Magnetic moments of Ni12Al4C (P4/mmm)

The starting structure is Materials Project mp-1228788.

Method
VASP relaxed the atoms and the lattice in PBE, with PBE PAW potentials (C, Al, Ni_pv), a 520 eV cutoff, Gaussian smearing of 0.1 eV and 7×7×2 k-points along the computed cell's own vectors. The spins are collinear and spin–orbit coupling is left out, so no moment has an orbital part. An atom's moment is the part within a sphere round it, so the atoms' moments needn't add up to the cell's. In a test, a search of spin orders like the one below ended with antiparallel spins for three in four known antiferromagnets, and with parallel ones for seven in eight ferromagnets.

Computing times, on virtual CPUs of a shared Intel Xeon server
Method | k-points | Work | Runs | Total CPU time
PBE (VASP) | 7×7×2 | 1 cell of 17 atoms, relaxed | 4 | 2.1 h
A total includes any relaxation, mostly from another method's geometry, and further runs for band edges, spin states, other properties or references, whose cells and meshes can differ.

The PBE formation energy is against the pure elements, each relaxed by the same method, and has no fitted corrections. In a test on known compounds, such values lay typically 0.05 eV per atom from measured enthalpies, and over 0.18 in one case of ten. It doesn't show whether the crystal is stable against other compounds.

Structure
The crystal is tetragonal (P4/mmm). Its 17-atom cell in POSCAR format:
Ni12Al4C
1.0
3.67 0 0
0 3.67 0
0 0 14.0086
C Al Ni
1 4 12
Direct
0.5 0.5 0
0 0 0.8597
0 0 0.1403
0 0 0.3805
0 0 0.6195
0.5 0.5 0.8671
0.5 0.5 0.1329
0.5 0.5 0.3773
0.5 0.5 0.6227
0.5 0 0
0.5 0 0.2572
0.5 0 0.5
0.5 0 0.7428
0 0.5 0
0 0.5 0.2572
0 0.5 0.5
0 0.5 0.7428

Spin moments in μB, in the same order of atoms:
PBE: 0.00 0.00 0.00 0.00 0.00 0.00 0.00 0.14 0.14 0.00 0.05 0.13 0.05 0.00 0.05 0.13 0.05

Results
Property | Method and value
Net spin moment of the 17-atom cell | PBE gives 0.67 μB
Formation energy | PBE gives −0.370 eV/atom
Volume | PBE gives 11.10 Å³ per atom

In PBE the state given has parallel spins, and no gap or one of under 0.1 eV. Its spins started with sizes of 1.5 μB on Ni. The crystal was first relaxed from a start with parallel spins, and two other patterns of signs were then tried at that geometry. The first state is the one given. The nearest other had no atom with a moment of 0.1 μB or more, with a net moment of 0.00 μB for this cell, and lay within 1 meV per atom of Ni of it, above or below. So small a difference leaves the true order open. The relaxation kept the symmetry of the atoms and their starting spins. Any distortions of under 0.02 Å were then averaged out.